Relaxed structures: AgCNS

In AgCNS, a fraction x of the C atoms was replaced by Ge. Every composition used one cell of 16 atoms with 4 of these sites, and the atoms and the lattice relaxed.

AgGeNS (C2/c), relaxed in r2SCAN:
{"group": "C2/c", "cell": {"a": 9.011, "b": 10.52, "c": 6.941, "beta": 102.23}, "sites": [["Ag", "8f", 0.0738, 0.1908, 0.0796], ["Ge", "8f", 0.1426, 0.4916, 0.5356], ["N", "8f", 0.0096, 0.3743, 0.9995], ["S", "8f", 0.186, 0.0119, 0.6665]]}
